Relaxed structures: Sr2TiRuO6

Biaxial strain was applied to Sr2TiRuO6 in the (001) plane. Positive strain is tensile. The atoms and the rest of the lattice relaxed, so that the only stress is the imposed one.

Sr2TiRuO6 (P4/mmm), spin-polarized, unstable to distortion according to a learned potential, relaxed in PBEsol (VASP):
{"group": "P4/mmm", "cell": {"a": 3.884, "c": 7.841}, "sites": [["O", "2e", 0, 0.5, 0.5], ["O", "2f", 0, 0.5, 0], ["O", "2h", 0.5, 0.5, 0.2536], ["Ru", "1c", 0.5, 0.5, 0], ["Sr", "2g", 0, 0, 0.2543], ["Ti", "1d", 0.5, 0.5, 0.5]]}

Sr2TiRuO6 (P4/mmm), +0.8% biaxial strain in the (001) plane, spin-polarized, relaxed in PBEsol (VASP):
{"group": "P4/mmm", "cell": {"a": 3.915, "c": 7.804}, "sites": [["O", "2e", 0, 0.5, 0.5], ["O", "2f", 0, 0.5, 0], ["O", "2h", 0.5, 0.5, 0.2536], ["Ru", "1c", 0.5, 0.5, 0], ["Sr", "2g", 0, 0, 0.2543], ["Ti", "1d", 0.5, 0.5, 0.5]]}

Sr2TiRuO6 (P4/mmm), +1.6% biaxial strain in the (001) plane, spin-polarized, relaxed in PBEsol (VASP):
{"group": "P4/mmm", "cell": {"a": 3.946, "c": 7.768}, "sites": [["O", "2e", 0, 0.5, 0.5], ["O", "2f", 0, 0.5, 0], ["O", "2h", 0.5, 0.5, 0.2537], ["Ru", "1c", 0.5, 0.5, 0], ["Sr", "2g", 0, 0, 0.2543], ["Ti", "1d", 0.5, 0.5, 0.5]]}

Sr2TiRuO6 (P4/mmm), +2.4% biaxial strain in the (001) plane, spin-polarized, relaxed in PBEsol (VASP):
{"group": "P4/mmm", "cell": {"a": 3.977, "c": 7.734}, "sites": [["O", "2e", 0, 0.5, 0.5], ["O", "2f", 0, 0.5, 0], ["O", "2h", 0.5, 0.5, 0.2537], ["Ru", "1c", 0.5, 0.5, 0], ["Sr", "2g", 0, 0, 0.2541], ["Ti", "1d", 0.5, 0.5, 0.5]]}

Sr2TiRuO6 (P4/mmm), +2.4% biaxial strain in the (001) plane, other dimensions held, spin-polarized, relaxed in PBEsol (VASP):
{"group": "P4/mmm", "cell": {"a": 3.977, "c": 7.841}, "sites": [["O", "2e", 0, 0.5, 0.5], ["O", "2f", 0, 0.5, 0], ["O", "2h", 0.5, 0.5, 0.2538], ["Ru", "1c", 0.5, 0.5, 0], ["Sr", "2g", 0, 0, 0.2547], ["Ti", "1d", 0.5, 0.5, 0.5]]}
